Trigonal Ti2V3S4Se6 from first principles

Ti2V3S4Se6 was built from Hf2Sn3S4Se6 (P3m1; itself made from SnSe2 by substitution) by replacing Hf by Ti, then replacing Sn by V.

How was it computed?
We optimised the atoms and lattice with plane-wave rVV10 in our DFT code, keeping the symmetry. For comparison we relaxed it with r2SCAN+rVV10 (our DFT code).

Computing times, on virtual CPUs of a shared AMD EPYC server
Method | k-points | One run
rVV10 (our DFT code) | 10×10×1 | 92 s on 1 CPU
r2SCAN+rVV10 (our DFT code) | 10×10×1 | 57 s on 2 CPUs
TASK (VASP) | 10×10×1 | not given
HSE06 (VASP) | 6×6×1 | not given
One run is the wall time to compute the 15-atom cell from scratch, at fixed geometry with those k-points, plus any analysis of its bands, orbitals and charges, which differs between methods.

The formation energy's elemental references include the S8 molecule. Bulk Ti2V3S4Se6 was computed with parallel spins. At its relaxed geometry under rVV10, the lower of two antiparallel starts ends within 15 meV per magnetic atom, so the true order is left open. The geometry comes from the rVV10 functional, which tends to make lattice constants too large, by up to about 3%.

Where are the atoms?
The crystal is trigonal (P3m1). Its primitive cell in fractional coordinates:
a, b, c = 3.431, 3.431, 29.945 Å; α, β, γ = 90°, 90°, 120°
S 0.6667 0.3333 0.357
S 0.3333 0.6667 0.4526
S 0.6667 0.3333 0.7443
S 0.3333 0.6667 0.6497
Se 0.6667 0.3333 0.1506
Se 0.3333 0.6667 0.0488
Se 0.3333 0.6667 0.2586
Se 0.6667 0.3333 0.5516
Se 0.6667 0.3333 0.9444
Se 0.3333 0.6667 0.8423
V 0 0 0.9966
V 0 0 0.6055
V 0 0 0.7884
Ti 0 0 0.2048
Ti 0 0 0.4048

What is known of its stability?
At 0 K, rVV10 finds no imaginary vibration at the zone centre.

What does the calculation predict?
Property | Method and value
Formation energy (eV/atom) | rVV10 gives −0.949, r2SCAN+rVV10 gives −1.136
Spin moment per atom (μB) | rVV10 gives 0.19, r2SCAN+rVV10 gives 0.21
Volume per atom (Å³) | rVV10 gives 20.35, r2SCAN+rVV10 gives 19.99
Bulk modulus (GPa) | rVV10 gives 39, r2SCAN+rVV10 gives 39

It has no band gap in rVV10. The hybrid HSE06 in our DFT code has no result, as its electronic state failed the program's own checks. The hybrid HSE03 in our DFT code has no result, as its electronic state failed the program's own checks.